Relaxed structures: In2Si2O7

In In2Si2O7, a fraction x of the In atoms was replaced by Y. Every composition used one cell of 11 atoms with 2 of these sites, and the atoms and the lattice relaxed.

YInSi2O7 (C2), relaxed in r2SCAN (VASP):
{"group": "C2", "cell": {"a": 6.776, "b": 8.781, "c": 4.711, "beta": 101.62}, "sites": [["In", "2a", 0, 0.6873, 0], ["O", "2b", 0, 0.0309, 0.5], ["O", "4c", 0.1182, 0.4953, 0.2839], ["O", "4c", 0.2212, 0.845, 0.2263], ["O", "4c", 0.2495, 0.1494, 0.2164], ["Si", "4c", 0.2186, 0.0014, 0.4133], ["Y", "2a", 0, 0.2996, 0]]}

YInSi2O7 (C2), relaxed in LDA (GPAW):
{"group": "C2", "cell": {"a": 6.697, "b": 8.671, "c": 4.69, "beta": 101.42}, "sites": [["In", "2a", 0, 0.6879, 0], ["O", "2b", 0, 0.0333, 0.5], ["O", "4c", 0.1135, 0.4941, 0.2805], ["O", "4c", 0.2239, 0.8427, 0.2243], ["O", "4c", 0.2481, 0.6525, 0.7832], ["Si", "4c", 0.2222, 0.0012, 0.4138], ["Y", "2a", 0, 0.298, 0]]}
